Orthorhombic ScZr3N from first principles

The starting structure is that of Hf3AlN (Cmcm), with Al replaced by Sc and Hf replaced by Zr.

Structure relaxed by PBEsol in the program VASP. Relaxed separately: the machine-learned potential PET-OMat-S.

Computing times, on virtual CPUs of a shared server
Method | k-points | One run
PBEsol (VASP) | 11×11×4 | 3.2 min on 8 CPUs
revTPSS (VASP) | 11×11×4 | 9.6 min on 16 CPUs
PET-OMat-S | n/a | under 1 s on 1 CPU
One run is the wall time to compute the 10-atom cell from scratch, at fixed geometry with those k-points, plus any analysis of its bands, orbitals and charges, which differs between methods.

The density of states is a broadened average over interpolated bands, and can be 20% or more from the value at the Fermi level itself. A review of the runs doubts the density of states, as the average over energy may be far from the value at the Fermi level itself, and can even change the other way.

The crystal is orthorhombic (Cmcm). Its primitive cell in fractional coordinates:
a, b, c = 6.34, 6.34, 9.459 Å; α, β, γ = 90°, 90°, 150.55°
N 0 0 0
N 0 0 0.5
Sc 0.2524 0.7476 0.75
Sc 0.7476 0.2524 0.25
Zr 0.6214 0.3786 0.9908
Zr 0.3786 0.6214 0.0092
Zr 0.6214 0.3786 0.5092
Zr 0.3786 0.6214 0.4908
Zr 0.9893 0.0107 0.75
Zr 0.0107 0.9893 0.25

Method | Formation energy (eV/atom) | Volume per atom (Å³) | Bulk modulus (GPa) | Density of states within 0.4 eV of E_F (states/eV per atom)
PBEsol | −0.817 | 18.69 | n/a | 0.71
PET-OMat-S | −0.733 | 19.31 | 99 | n/a

It has no band gap in PBEsol, and the states at the Fermi level are mainly Zr d and Sc d.

At 0 K, PET-OMat-S finds no imaginary vibration in a supercell of 40 atoms.